Relaxed structures: Mo3InTe3

In Mo3InTe3, one In atom in 4 was replaced by Zn or Pb. All runs used one cell of 28 atoms, in which the atoms and the lattice relaxed.

Zn substituting for In in Mo3InTe3 (P63/m), 1 in 4, relaxed in PBEsol (VASP):
{"group": "P-6", "cell": {"a": 9.248, "c": 9.142}, "sites": [["In", "1c", "1/3", "2/3", 0], ["In", "2i", "2/3", "1/3", 0.2529], ["Mo", "3j", 0.0327, 0.8542, 0], ["Mo", "3k", 0.0324, 0.8543, 0.5], ["Mo", "6l", 0.1786, 0.033, 0.2499], ["Te", "3j", 0.3792, 0.0701, 0], ["Te", "3k", 0.3773, 0.0665, 0.5], ["Te", "6l", 0.073, 0.6929, 0.2519], ["Zn", "1d", "1/3", "2/3", 0.5]]}

Pb substituting for In in Mo3InTe3 (P63/m), 1 in 4, relaxed in PBEsol (VASP):
{"group": "P-6", "cell": {"a": 9.282, "c": 9.106}, "sites": [["In", "1a", 0, 0, 0], ["In", "2h", "1/3", "2/3", 0.2505], ["Mo", "3j", 0.4893, 0.3023, 0], ["Mo", "3k", 0.4906, 0.3048, 0.5], ["Mo", "6l", 0.5189, 0.1567, 0.2504], ["Pb", "1b", 0, 0, 0.5], ["Te", "3j", 0.0443, 0.3999, 0], ["Te", "3k", 0.0435, 0.3922, 0.5], ["Te", "6l", 0.2888, 0.2692, 0.2507]]}
